Cubic Hf4NiPd7Sn4 from first principles

This crystal was modelled from HfPd2Sn (Fm-3m) by replacing 12.5% of the Pd by Ni in an ordered pattern.

How was it computed?
Structure relaxed by r2SCAN in our DFT code. Relaxed separately: the hybrid HSE06 (our DFT code), the machine-learned potential PET-OMat-S and the hybrid HISS (our DFT code).

Computing times, on virtual CPUs of a shared AMD EPYC server
Method | k-points | One run
r2SCAN (our DFT code) | 5×5×5 | 1.9 min on 1 CPU
r2SCAN (VASP) | 5×5×5 | not given
r2SCAN+rVV10 (our DFT code) | 5×5×5 | 2 min on 2 CPUs
HSE06 (our DFT code) | 5×5×5 | 2 min on 12 CPUs
HISS (our DFT code) | 5×5×5 | 1.9 min on 12 CPUs
PET-OMat-S | n/a | under 1 s on 1 CPU
One run is the wall time to compute the 16-atom cell from scratch, at fixed geometry with those k-points, plus any analysis of its bands, orbitals and charges, which differs between methods.

The properties listed below are for a state with no moment on Ni. HSE06 tends to make a metal's bands too wide and its moments too large, so a GGA is often nearer to measurement. HISS tends to make a metal's bands too wide and its moments too large, so a GGA is often nearer to measurement. HISS is a doubly range-separated hybrid on PBE, with exact exchange only at middle range. The density of states is a broadened average over interpolated bands, and can be 20% or more from the value at the Fermi level itself.

Where are the atoms?
data_Hf4NiPd7Sn4
_symmetry_space_group_name_H-M 'P-43m'
_symmetry_Int_Tables_number 215
_cell_length_a 6.523
_cell_length_b 6.523
_cell_length_c 6.523
_cell_angle_alpha 90
_cell_angle_beta 90
_cell_angle_gamma 90
loop_
_atom_site_label
_atom_site_fract_x
_atom_site_fract_y
_atom_site_fract_z
Ni1 0 0 0
Pd1 0 0.5 0.5
Pd2 0.5 0.5 0.5
Pd3 0 0 0.5
Sn1 0.2467 0.2467 0.2467
Hf1 0.2452 0.2452 0.7548

What does the calculation predict?
Property | r2SCAN | HSE06 | PET-OMat-S | HISS
Formation energy (eV/atom) | −0.671 | −0.839 | −0.665 | n/a
Volume per atom (Å³) | 17.35 | 17.35 | 17.71 | 17.22
Density of states within 0.4 eV of E_F (states/eV per atom) | 0.39 | 0.29 | n/a | 0.26

It has no band gap in r2SCAN, and the states at the Fermi level are mainly Hf d and Pd d. It has none in HSE06 or HISS either.

What is known of its stability?
At 0 K, PBEsol in our DFT code finds it unstable, with imaginary vibration at the zone centre (down to 26i cm⁻¹).